Relaxed structures: Nb3VSe8

Shear strain was applied to Nb3VSe8 between [0001] and [1-100]. The strain is the decrease of the right angle between them, in hundredths of a radian. Only the atoms relaxed in the strained cells.

Nb3VSe8 (P3m1), +1.12% shear strain between [0001] and [1-100], spin-polarized, relaxed in PBE+D3(BJ):
{"group": "Cm", "cell": {"a": 5.888, "b": 3.399, "c": 24.319, "beta": 90.64}, "sites": [["Nb", "2a", 0.3339, 0, 0.4971], ["Nb", "2a", 0.4993, 0.5, 0.7524], ["Nb", "2a", 0.4995, 0.5, 0.0027], ["Se", "2a", 0.0035, 0, 0.5666], ["Se", "2a", 0.1631, 0.5, 0.6827], ["Se", "2a", 0.1649, 0.5, 0.1843], ["Se", "2a", 0.1687, 0.5, 0.8214], ["Se", "2a", 0.1698, 0.5, 0.3121], ["Se", "2a", 0.33, 0, 0.9334], ["Se", "2a", 0.3356, 0, 0.0721], ["Se", "2a", 0.4977, 0.5, 0.4276], ["V", "2a", 0.0007, 0, 0.2476]]}

Nb3VSe8 (P3m1), +2.25% shear strain between [0001] and [1-100], spin-polarized, relaxed in PBE+D3(BJ):
{"group": "Cm", "cell": {"a": 5.888, "b": 3.399, "c": 24.32, "beta": 91.29}, "sites": [["Nb", "2a", 0.3359, 0, 0.497], ["Nb", "2a", 0.4969, 0.5, 0.7524], ["Nb", "2a", 0.4985, 0.5, 0.0027], ["Se", "2a", 0.0085, 0, 0.5666], ["Se", "2a", 0.1577, 0.5, 0.6827], ["Se", "2a", 0.1638, 0.5, 0.1843], ["Se", "2a", 0.1692, 0.5, 0.8215], ["Se", "2a", 0.1735, 0.5, 0.312], ["Se", "2a", 0.3261, 0, 0.9334], ["Se", "2a", 0.3377, 0, 0.0721], ["Se", "2a", 0.4967, 0.5, 0.4276], ["V", "2a", 0.002, 0, 0.2476]]}

Nb3VSe8 (P3m1), +3.38% shear strain between [0001] and [1-100], spin-polarized, relaxed in PBE+D3(BJ):
{"group": "Cm", "cell": {"a": 5.889, "b": 3.399, "c": 24.322, "beta": 91.94}, "sites": [["Nb", "2a", 0.3426, 0, 0.4968], ["Nb", "2a", 0.49, 0.5, 0.7525], ["Nb", "2a", 0.4961, 0.5, 0.0029], ["Se", "2a", 0.0006, 0, 0.4274], ["Se", "2a", 0.0179, 0, 0.5663], ["Se", "2a", 0.1479, 0.5, 0.6828], ["Se", "2a", 0.164, 0.5, 0.1843], ["Se", "2a", 0.165, 0.5, 0.8216], ["Se", "2a", 0.1789, 0.5, 0.312], ["Se", "2a", 0.3209, 0, 0.9335], ["Se", "2a", 0.3381, 0, 0.0722], ["V", "2a", 0.0048, 0, 0.2476]]}
